Relaxed structures: K2ZrMoO6

Hydrostatic pressure was applied to K2ZrMoO6. The atoms and the lattice relaxed at each pressure.

K2ZrMoO6 (P4/mmm), unstable to distortion according to a learned potential, relaxed in PBE (VASP):
{"group": "P4/mmm", "cell": {"a": 4.069, "c": 8.215}, "sites": [["K", "2h", 0.5, 0.5, 0.2484], ["Mo", "1b", 0, 0, 0.5], ["O", "2e", 0, 0.5, 0.5], ["O", "2f", 0, 0.5, 0], ["O", "2g", 0, 0, 0.2728], ["Zr", "1a", 0, 0, 0]]}

K2ZrMoO6 (P4/mmm), at 2 GPa, relaxed in r2SCAN (VASP):
{"group": "P4/mmm", "cell": {"a": 4.025, "c": 8.104}, "sites": [["K", "2h", 0.5, 0.5, 0.2475], ["Mo", "1b", 0, 0, 0.5], ["O", "2e", 0, 0.5, 0.5], ["O", "2f", 0, 0.5, 0], ["O", "2g", 0, 0, 0.272], ["Zr", "1a", 0, 0, 0]]}

K2ZrMoO6 (P4/mmm), at 2 GPa, relaxed in PBE (VASP):
{"group": "P4/mmm", "cell": {"a": 4.053, "c": 8.171}, "sites": [["K", "2h", 0.5, 0.5, 0.248], ["Mo", "1b", 0, 0, 0.5], ["O", "2e", 0, 0.5, 0.5], ["O", "2f", 0, 0.5, 0], ["O", "2g", 0, 0, 0.2721], ["Zr", "1a", 0, 0, 0]]}

K2ZrMoO6 (P4/mmm), at 2 GPa, relaxed in PBEsol (SIESTA):
{"group": "P4/mmm", "cell": {"a": 4.014, "c": 8.079}, "sites": [["K", "2h", 0.5, 0.5, 0.2481], ["Mo", "1b", 0, 0, 0.5], ["O", "2e", 0, 0.5, 0.5], ["O", "2f", 0, 0.5, 0], ["O", "2g", 0, 0, 0.2703], ["Zr", "1a", 0, 0, 0]]}

K2ZrMoO6 (P4/mmm), at 4 GPa, relaxed in r2SCAN (VASP):
{"group": "P4/mmm", "cell": {"a": 4.011, "c": 8.068}, "sites": [["K", "2h", 0.5, 0.5, 0.2473], ["Mo", "1b", 0, 0, 0.5], ["O", "2e", 0, 0.5, 0.5], ["O", "2f", 0, 0.5, 0], ["O", "2g", 0, 0, 0.2715], ["Zr", "1a", 0, 0, 0]]}

K2ZrMoO6 (P4/mmm), at 4 GPa, relaxed in PBE (VASP):
{"group": "P4/mmm", "cell": {"a": 4.038, "c": 8.13}, "sites": [["K", "2h", 0.5, 0.5, 0.2478], ["Mo", "1b", 0, 0, 0.5], ["O", "2e", 0, 0.5, 0.5], ["O", "2f", 0, 0.5, 0], ["O", "2g", 0, 0, 0.2714], ["Zr", "1a", 0, 0, 0]]}

K2ZrMoO6 (P4/mmm), at 4 GPa, relaxed in PBEsol (SIESTA):
{"group": "P4/mmm", "cell": {"a": 4.0, "c": 8.045}, "sites": [["K", "2h", 0.5, 0.5, 0.248], ["Mo", "1b", 0, 0, 0.5], ["O", "2e", 0, 0.5, 0.5], ["O", "2f", 0, 0.5, 0], ["O", "2g", 0, 0, 0.2697], ["Zr", "1a", 0, 0, 0]]}

K2ZrMoO6 (P4/mmm), at 6 GPa, relaxed in r2SCAN (VASP):
{"group": "P4/mmm", "cell": {"a": 3.998, "c": 8.035}, "sites": [["K", "2h", 0.5, 0.5, 0.2471], ["Mo", "1b", 0, 0, 0.5], ["O", "2e", 0, 0.5, 0.5], ["O", "2f", 0, 0.5, 0], ["O", "2g", 0, 0, 0.2709], ["Zr", "1a", 0, 0, 0]]}

K2ZrMoO6 (P4/mmm), at 6 GPa, relaxed in PBEsol (SIESTA):
{"group": "P4/mmm", "cell": {"a": 3.986, "c": 8.012}, "sites": [["K", "2h", 0.5, 0.5, 0.2476], ["Mo", "1b", 0, 0, 0.5], ["O", "2e", 0, 0.5, 0.5], ["O", "2f", 0, 0.5, 0], ["O", "2g", 0, 0, 0.2693], ["Zr", "1a", 0, 0, 0]]}

K2ZrMoO6 (P4/mmm), at 8 GPa, relaxed in r2SCAN (VASP):
{"group": "P4/mmm", "cell": {"a": 3.985, "c": 8.003}, "sites": [["K", "2h", 0.5, 0.5, 0.2469], ["Mo", "1b", 0, 0, 0.5], ["O", "2e", 0, 0.5, 0.5], ["O", "2f", 0, 0.5, 0], ["O", "2g", 0, 0, 0.2705], ["Zr", "1a", 0, 0, 0]]}

K2ZrMoO6 (P4/mmm), at 8 GPa, relaxed in PBE (VASP):
{"group": "P4/mmm", "cell": {"a": 4.009, "c": 8.058}, "sites": [["K", "2h", 0.5, 0.5, 0.2473], ["Mo", "1b", 0, 0, 0.5], ["O", "2e", 0, 0.5, 0.5], ["O", "2f", 0, 0.5, 0], ["O", "2g", 0, 0, 0.2704], ["Zr", "1a", 0, 0, 0]]}

K2ZrMoO6 (P4/mmm), at 8 GPa, relaxed in PBEsol (SIESTA):
{"group": "P4/mmm", "cell": {"a": 3.974, "c": 7.981}, "sites": [["K", "2h", 0.5, 0.5, 0.2473], ["Mo", "1b", 0, 0, 0.5], ["O", "2e", 0, 0.5, 0.5], ["O", "2f", 0, 0.5, 0], ["O", "2g", 0, 0, 0.2688], ["Zr", "1a", 0, 0, 0]]}
